Relaxed structures: WMoTe4

Sheets with different numbers of (100) layers were taken from layered WMoTe4, stacked as in the bulk. Indices refer to the conventional cell of the ordered crystal (Cm). On the hexagonal axes of the simpler crystal in which Mo and W aren't told apart, (100) is of the type {0001}. Each sheet stands free in vacuum, and its atoms and in-plane lattice relaxed.

A sheet of WMoTe4 (Cm), 3 layers, relaxed in r2SCAN+D3(BJ):
18
Lattice="6.1347 0 0 0 3.5409 0 0 0 30.3576" pbc="T T F"
Te 4.092 0 6.285
Te 1.021 1.77 6.281
Mo 0.005 0 8.076
W 3.061 1.77 8.077
Te 4.092 0 9.869
Te 1.021 1.77 9.874
Te 6.131 0 13.382
Te 3.068 1.77 13.386
W 2.037 0 15.175
Mo 5.115 1.77 15.176
Te 6.132 0 16.973
Te 3.067 1.77 16.967
Te 2.044 0 20.485
Te 5.108 1.77 20.481
Mo 4.091 0 22.277
W 1.014 1.77 22.276
Te 2.044 0 24.069
Te 5.108 1.77 24.074

A sheet of WMoTe4 (Cm), 4 layers, relaxed in r2SCAN+D3(BJ):
24
Lattice="6.1348 0 0 0 3.5411 0 0 0 37.2197" pbc="T T F"
Te 4.092 0 6.168
Te 1.02 1.771 6.164
Mo 0.005 0 7.959
W 3.061 1.771 7.96
Te 4.091 0 9.752
Te 1.021 1.771 9.757
Te 6.131 0 13.267
Te 3.068 1.771 13.271
W 2.037 0 15.06
Mo 5.116 1.771 15.061
Te 6.131 0 16.858
Te 3.067 1.771 16.852
Te 2.044 0 20.364
Te 5.107 1.771 20.36
Mo 4.092 0 22.154
W 1.013 1.771 22.153
Te 2.043 0 23.945
Te 5.108 1.771 23.951
Te 4.084 0 27.46
Te 1.02 1.771 27.464
W 6.125 0 29.255
Mo 3.067 1.771 29.256
Te 1.02 1.771 31.048
Te 4.084 0 31.052

A sheet of WMoTe4 (Cm), 4 layers, relaxed in PBE+D3(BJ):
24
Lattice="6.0773 0 0 0 3.5083 0 0 0 37.2197" pbc="T T F"
Te 4.054 0 6.481
Te 1.006 1.754 6.479
Mo 0.002 0 8.297
W 3.03 1.754 8.297
Te 4.053 0 10.113
Te 1.006 1.754 10.118
Te 6.07 0 13.357
Te 3.04 1.754 13.358
W 2.017 0 15.17
Mo 5.066 1.754 15.171
Te 6.071 0 16.992
Te 3.04 1.754 16.986
Te 2.028 0 20.229
Te 5.058 1.754 20.228
Mo 4.054 0 22.041
W 1.005 1.754 22.04
Te 2.028 0 23.857
Te 5.058 1.754 23.862
Te 4.045 0 27.102
Te 1.015 1.754 27.102
W 6.071 0 28.917
Mo 3.04 1.754 28.918
Te 4.045 0 30.738
Te 1.015 1.754 30.736
